Relaxed structures: PbCd4S3Se2

In PbCd4S3Se2, every Cd atom was replaced by Mg, Zn or Hg. Each began in the structure of PbCd4S3Se2, and the atoms and the lattice relaxed within its symmetry.

PbCd4S3Se2 (Imm2), unstable to distortion according to a learned potential, relaxed in HSE06:
{"group": "Imm2", "cell": {"a": 4.28, "b": 4.326, "c": 31.031}, "sites": [["Cd", "2b", 0, 0.5, 0.0125], ["Cd", "2b", 0, 0.5, 0.1931], ["Cd", "2b", 0, 0.5, 0.6027], ["Cd", "2b", 0, 0.5, 0.7929], ["Pb", "2b", 0, 0.5, 0.3979], ["S", "2a", 0, 0, 0.1482], ["S", "2a", 0, 0, 0.3388], ["S", "2a", 0, 0, 0.558], ["Se", "2a", 0, 0, 0.7434], ["Se", "2a", 0, 0, 0.9625]]}

PbCd4S3Se2 (Imm2), unstable to distortion according to a learned potential, relaxed in PBEsol:
{"group": "Imm2", "cell": {"a": 4.232, "b": 4.278, "c": 30.749}, "sites": [["Cd", "2a", 0, 0, 0.0127], ["Cd", "2a", 0, 0, 0.1929], ["Cd", "2a", 0, 0, 0.6028], ["Cd", "2a", 0, 0, 0.7929], ["Pb", "2a", 0, 0, 0.3979], ["S", "2b", 0, 0.5, 0.1482], ["S", "2b", 0, 0.5, 0.3384], ["S", "2b", 0, 0.5, 0.5582], ["Se", "2b", 0, 0.5, 0.7433], ["Se", "2b", 0, 0.5, 0.9629]]}

PbCd4S3Se2 (Imm2), unstable to distortion according to a learned potential, relaxed in r2SCAN:
{"group": "Imm2", "cell": {"a": 4.272, "b": 4.317, "c": 31.007}, "sites": [["Cd", "2a", 0, 0, 0.0127], ["Cd", "2a", 0, 0, 0.1929], ["Cd", "2a", 0, 0, 0.6028], ["Cd", "2a", 0, 0, 0.7928], ["Pb", "2a", 0, 0, 0.3979], ["S", "2b", 0, 0.5, 0.1481], ["S", "2b", 0, 0.5, 0.3385], ["S", "2b", 0, 0.5, 0.5582], ["Se", "2b", 0, 0.5, 0.7432], ["Se", "2b", 0, 0.5, 0.9628]]}

PbCd4S3Se2 (Imm2), unstable to distortion according to a learned potential, relaxed in r2SCAN+rVV10:
{"group": "Imm2", "cell": {"a": 4.245, "b": 4.292, "c": 30.902}, "sites": [["Cd", "2b", 0, 0.5, 0.0128], ["Cd", "2b", 0, 0.5, 0.1929], ["Cd", "2b", 0, 0.5, 0.6028], ["Cd", "2b", 0, 0.5, 0.7927], ["Pb", "2b", 0, 0.5, 0.3979], ["S", "2a", 0, 0, 0.1482], ["S", "2a", 0, 0, 0.3384], ["S", "2a", 0, 0, 0.5583], ["Se", "2a", 0, 0, 0.7432], ["Se", "2a", 0, 0, 0.9629]]}

PbMg4S3Se2 (Imm2), unstable to distortion according to a learned potential, relaxed in PBEsol:
{"group": "Imm2", "cell": {"a": 4.141, "b": 4.196, "c": 30.007}, "sites": [["Mg", "2a", 0, 0, 0.0155], ["Mg", "2a", 0, 0, 0.1915], ["Mg", "2a", 0, 0, 0.6034], ["Mg", "2a", 0, 0, 0.7907], ["Pb", "2a", 0, 0, 0.3981], ["S", "2b", 0, 0.5, 0.1477], ["S", "2b", 0, 0.5, 0.3356], ["S", "2b", 0, 0.5, 0.56], ["Se", "2b", 0, 0.5, 0.7415], ["Se", "2b", 0, 0.5, 0.9661]]}

PbMg4S3Se2 (Imm2), unstable to distortion according to a learned potential, relaxed in r2SCAN:
{"group": "Imm2", "cell": {"a": 4.145, "b": 4.196, "c": 30.255}, "sites": [["Mg", "2b", 0, 0.5, 0.0156], ["Mg", "2b", 0, 0.5, 0.1916], ["Mg", "2b", 0, 0.5, 0.6036], ["Mg", "2b", 0, 0.5, 0.7903], ["Pb", "2b", 0, 0.5, 0.3982], ["S", "2a", 0, 0, 0.1478], ["S", "2a", 0, 0, 0.335], ["S", "2a", 0, 0, 0.5601], ["Se", "2a", 0, 0, 0.7413], ["Se", "2a", 0, 0, 0.9665]]}

PbMg4S3Se2 (Imm2), unstable to distortion according to a learned potential, relaxed in r2SCAN+rVV10:
{"group": "Imm2", "cell": {"a": 4.127, "b": 4.178, "c": 30.209}, "sites": [["Mg", "2a", 0, 0, 0.0156], ["Mg", "2a", 0, 0, 0.1917], ["Mg", "2a", 0, 0, 0.6036], ["Mg", "2a", 0, 0, 0.7904], ["Pb", "2a", 0, 0, 0.3982], ["S", "2b", 0, 0.5, 0.1478], ["S", "2b", 0, 0.5, 0.335], ["S", "2b", 0, 0.5, 0.56], ["Se", "2b", 0, 0.5, 0.7414], ["Se", "2b", 0, 0.5, 0.9664]]}

PbZn4S3Se2 (Imm2), unstable to distortion according to a learned potential, relaxed in PBEsol:
{"group": "Imm2", "cell": {"a": 3.922, "b": 3.964, "c": 29.477}, "sites": [["Pb", "2a", 0, 0, 0.3979], ["S", "2b", 0, 0.5, 0.1481], ["S", "2b", 0, 0.5, 0.3305], ["S", "2b", 0, 0.5, 0.5618], ["Se", "2b", 0, 0.5, 0.7395], ["Se", "2b", 0, 0.5, 0.9705], ["Zn", "2a", 0, 0, 0.0184], ["Zn", "2a", 0, 0, 0.191], ["Zn", "2a", 0, 0, 0.6047], ["Zn", "2a", 0, 0, 0.7876]]}

PbZn4S3Se2 (Imm2), unstable to distortion according to a learned potential, relaxed in r2SCAN:
{"group": "Imm2", "cell": {"a": 3.949, "b": 3.991, "c": 29.66}, "sites": [["Pb", "2a", 0, 0, 0.398], ["S", "2b", 0, 0.5, 0.1481], ["S", "2b", 0, 0.5, 0.3304], ["S", "2b", 0, 0.5, 0.5619], ["Se", "2b", 0, 0.5, 0.7394], ["Se", "2b", 0, 0.5, 0.9706], ["Zn", "2a", 0, 0, 0.0184], ["Zn", "2a", 0, 0, 0.1911], ["Zn", "2a", 0, 0, 0.6047], ["Zn", "2a", 0, 0, 0.7874]]}

PbZn4S3Se2 (Imm2), unstable to distortion according to a learned potential, relaxed in r2SCAN+rVV10:
{"group": "Imm2", "cell": {"a": 3.927, "b": 3.968, "c": 29.593}, "sites": [["Pb", "2b", 0, 0.5, 0.398], ["S", "2a", 0, 0, 0.1481], ["S", "2a", 0, 0, 0.3304], ["S", "2a", 0, 0, 0.5619], ["Se", "2a", 0, 0, 0.7394], ["Se", "2a", 0, 0, 0.9706], ["Zn", "2b", 0, 0.5, 0.0185], ["Zn", "2b", 0, 0.5, 0.191], ["Zn", "2b", 0, 0.5, 0.6047], ["Zn", "2b", 0, 0.5, 0.7873]]}

PbHg4S3Se2 (Imm2), unstable to distortion according to a learned potential, relaxed in PBEsol:
{"group": "Imm2", "cell": {"a": 4.277, "b": 4.316, "c": 30.772}, "sites": [["Hg", "2a", 0, 0, 0.0121], ["Hg", "2a", 0, 0, 0.1931], ["Hg", "2a", 0, 0, 0.6025], ["Hg", "2a", 0, 0, 0.7938], ["Pb", "2a", 0, 0, 0.3978], ["S", "2b", 0, 0.5, 0.1481], ["S", "2b", 0, 0.5, 0.339], ["S", "2b", 0, 0.5, 0.5577], ["Se", "2b", 0, 0.5, 0.7437], ["Se", "2b", 0, 0.5, 0.9621]]}

PbHg4S3Se2 (Imm2), unstable to distortion according to a learned potential, relaxed in r2SCAN:
{"group": "Imm2", "cell": {"a": 4.318, "b": 4.357, "c": 31.006}, "sites": [["Hg", "2a", 0, 0, 0.0122], ["Hg", "2a", 0, 0, 0.1931], ["Hg", "2a", 0, 0, 0.6025], ["Hg", "2a", 0, 0, 0.7935], ["Pb", "2a", 0, 0, 0.3978], ["S", "2b", 0, 0.5, 0.1481], ["S", "2b", 0, 0.5, 0.3392], ["S", "2b", 0, 0.5, 0.5578], ["Se", "2b", 0, 0.5, 0.7437], ["Se", "2b", 0, 0.5, 0.962]]}

PbHg4S3Se2 (Imm2), unstable to distortion according to a learned potential, relaxed in r2SCAN+rVV10:
{"group": "Imm2", "cell": {"a": 4.288, "b": 4.329, "c": 30.868}, "sites": [["Hg", "2b", 0, 0.5, 0.0123], ["Hg", "2b", 0, 0.5, 0.193], ["Hg", "2b", 0, 0.5, 0.6026], ["Hg", "2b", 0, 0.5, 0.7934], ["Pb", "2b", 0, 0.5, 0.3978], ["S", "2a", 0, 0, 0.1481], ["S", "2a", 0, 0, 0.339], ["S", "2a", 0, 0, 0.5579], ["Se", "2a", 0, 0, 0.7436], ["Se", "2a", 0, 0, 0.9622]]}

PbMg4S3Se2 (Imm2), held on the lattice of PbCd4S3Se2, relaxed in HSE06:
{"group": "Imm2", "cell": {"a": 4.28, "b": 4.326, "c": 31.032}, "sites": [["Mg", "2a", 0, 0, 0.0153], ["Mg", "2a", 0, 0, 0.1919], ["Mg", "2a", 0, 0, 0.6036], ["Mg", "2a", 0, 0, 0.7908], ["Pb", "2a", 0, 0, 0.3982], ["S", "2b", 0, 0.5, 0.1476], ["S", "2b", 0, 0.5, 0.3357], ["S", "2b", 0, 0.5, 0.5597], ["Se", "2b", 0, 0.5, 0.7415], ["Se", "2b", 0, 0.5, 0.9657]]}

PbMg4S3Se2 (Imm2), held on the lattice of PbCd4S3Se2, relaxed in PBEsol:
{"group": "Imm2", "cell": {"a": 4.232, "b": 4.278, "c": 30.75}, "sites": [["Mg", "2a", 0, 0, 0.015], ["Mg", "2a", 0, 0, 0.1919], ["Mg", "2a", 0, 0, 0.6034], ["Mg", "2a", 0, 0, 0.7911], ["Pb", "2a", 0, 0, 0.3982], ["S", "2b", 0, 0.5, 0.1476], ["S", "2b", 0, 0.5, 0.336], ["S", "2b", 0, 0.5, 0.5596], ["Se", "2b", 0, 0.5, 0.7417], ["Se", "2b", 0, 0.5, 0.9654]]}

PbMg4S3Se2 (Imm2), held on the lattice of PbCd4S3Se2, relaxed in r2SCAN:
{"group": "Imm2", "cell": {"a": 4.272, "b": 4.317, "c": 31.007}, "sites": [["Mg", "2a", 0, 0, 0.0153], ["Mg", "2a", 0, 0, 0.1919], ["Mg", "2a", 0, 0, 0.6036], ["Mg", "2a", 0, 0, 0.7906], ["Pb", "2a", 0, 0, 0.3982], ["S", "2b", 0, 0.5, 0.1477], ["S", "2b", 0, 0.5, 0.3354], ["S", "2b", 0, 0.5, 0.5598], ["Se", "2b", 0, 0.5, 0.7414], ["Se", "2b", 0, 0.5, 0.966]]}

PbMg4S3Se2 (Imm2), held on the lattice of PbCd4S3Se2, relaxed in r2SCAN+rVV10:
{"group": "Imm2", "cell": {"a": 4.246, "b": 4.293, "c": 30.898}, "sites": [["Mg", "2b", 0, 0.5, 0.0153], ["Mg", "2b", 0, 0.5, 0.1919], ["Mg", "2b", 0, 0.5, 0.6036], ["Mg", "2b", 0, 0.5, 0.7907], ["Pb", "2b", 0, 0.5, 0.3982], ["S", "2a", 0, 0, 0.1477], ["S", "2a", 0, 0, 0.3354], ["S", "2a", 0, 0, 0.5598], ["Se", "2a", 0, 0, 0.7415], ["Se", "2a", 0, 0, 0.966]]}
